Crystal record: HfVN2 (R3m)

This crystal was built from HfZrN2 (R3m; itself made from HfN by substitution) by replacing Zr by V.

PBEsol: plane-wave DFT, gave the structure
HSE06: hybrid DFT, at the PBEsol geometry
PET-OMat-S: machine-learned potential, relaxed for itself

Computing times, on virtual CPUs of a shared Intel Xeon (Granite Rapids) server
Method | k-points | One run
PBEsol | 12×12×12 | 3.5 min on 1 CPU
r2SCAN | 12×12×12 | 2.1 min on 2 CPUs
HSE06 | 7×7×7 | 2.3 min on 4 CPUs
PET-OMat-S | n/a | under 1 s on 1 CPU
One run is the wall time to compute the 4-atom cell from scratch, at fixed geometry with those k-points, plus any analysis of its bands, orbitals and charges, which differs between methods.

The plasma energy is the unscreened one, from the bands' slopes on the Fermi surface, which was sampled on a fine grid of its own, and not on the k-mesh. It is not the plasmon's energy, which is shifted by transitions between bands. Among metals that have been measured, Drude fits to optical data mostly come within 10% of such values for simple and noble metals. They are up to about 40% lower for transition metals and their compounds, and lower still for strongly correlated ones. The mean over directions is a root mean square. Spin-orbit coupling can matter with Hf: in tests on metals with 5d elements, it lowered the plasma energy by 5% typically and 17% at most. Bulk HfVN2 was computed with parallel spins. At its relaxed geometry under PBEsol, the lower of two antiparallel starts ends within 15 meV per magnetic atom, so the true order is left open.

The crystal is trigonal (R3m). Its primitive cell in fractional coordinates:
a, b, c = 3.304, 3.304, 5.628 Å; α, β, γ = 90°, 107.07°, 120°
N 0.2709 0.6354 0.9063
N 0.2353 0.1176 0.3529
V 0.9899 0.9949 0.9848
Hf 0.004 0.502 0.506

Method | Formation energy (eV/atom) | Spin moment per atom (μB) | Volume per atom (Å³) | Drude plasma energy (mean over directions), in eV
PBEsol | −1.190 | 0.29 | 12.51 | 3.39
HSE06 | n/a | 0.41 | n/a | n/a
PET-OMat-S | −1.165 | n/a | 12.89 | n/a

It has no band gap in PBEsol, and the states at the Fermi level are mainly V d.

At 0 K, PBEsol finds no imaginary vibration at the zone centre.